Monoclinic C6Cl4BrNO from first principles

C6Cl4BrNO was modelled from C6H4BrNO (P21) by replacing H by Cl.

How was it computed?
Our DFT code relaxed the cell in r2SCAN+D3(BJ), with our DFT code's soft PAW datasets, plane waves to 500 eV, Gaussian smearing of 0.02 eV. That geometry also served for the hybrid HSE06+D3(BJ) (VASP).

Computing times, on virtual CPUs of a shared AMD EPYC server
Method | k-points | One run
r2SCAN+D3(BJ) (our DFT code) | 3×5×2 | 2.3 min on 1 CPU
r2SCAN+D3(BJ)-ATM (our DFT code) | 3×5×2 | 76 s on 1 CPU
DSH (our DFT code) | 2×3×1 | 2.7 min on 1 CPU
HSE06+D3(BJ) (VASP) | 2×4×1 | not given
One run is the wall time to compute the 26-atom cell from scratch, at fixed geometry with those k-points, plus any analysis of its bands, orbitals and charges, which differs between methods. One run of DSH (our DFT code) leaves out the run for its permittivity. Semilocal runs correct the energies, forces and stresses of HSE06+D3(BJ) (VASP) for a coarse k-mesh, and a single run's time leaves them out.

An atom moved by 1.6 Å as the cell relaxed, so its bonds may not be those that it was built with. The cell's proportions changed by 50% as it relaxed. The formation energy's elemental references include the Br2 molecule and diamond-cubic C. The HSE06+D3(BJ) k-mesh is coarse, which can put its gap about 0.05 eV off.

What does the calculation predict?
Property | r2SCAN+D3(BJ) | HSE06+D3(BJ)
Band gap (eV) | 1.14 | 2.58
Formation energy (eV/atom) | 0.005 | n/a
Volume per atom (Å³) | 17.60 | n/a

In r2SCAN+D3(BJ) the valence edge is mainly O p and N p; the conduction edge is mainly N p and O p. The hybrid DSH in our DFT code disagrees on the band gap, giving 4.37 eV. Local-orbital LDA in the program SIESTA disagrees on the volume per atom, giving 14.93 Å³. The machine-learned potential SevenNet-l3i5+D3(BJ) has no result, as it relaxes the crystal to another structure.

What is known of its stability?
At 0 K, r2SCAN+D3(BJ) finds almost no stiffness against one strain.

Where are the atoms?
data_C6Cl4BrNO
_symmetry_space_group_name_H-M 'P21'
_symmetry_Int_Tables_number 4
_cell_length_a 8.181
_cell_length_b 3.806
_cell_length_c 14.722
_cell_angle_alpha 90
_cell_angle_beta 93.5
_cell_angle_gamma 90
loop_
_atom_site_label
_atom_site_fract_x
_atom_site_fract_y
_atom_site_fract_z
Cl1 0.1919 0.4676 0.4528
Cl2 0.0751 0.3213 0.6767
Cl3 0.3316 0.7422 0.0484
Cl4 0.5977 0.4058 0.1773
C1 0.3794 0.4449 0.3093
C2 0.2269 0.5378 0.3413
C3 0.1073 0.6968 0.2834
C4 0.1399 0.754 0.1921
C5 0.2921 0.6646 0.1597
C6 0.4133 0.5153 0.2187
N1 0.4808 0.2371 0.3721
O1 0.6256 0.2297 0.3603
Br1 0.0225 0.4464 0.888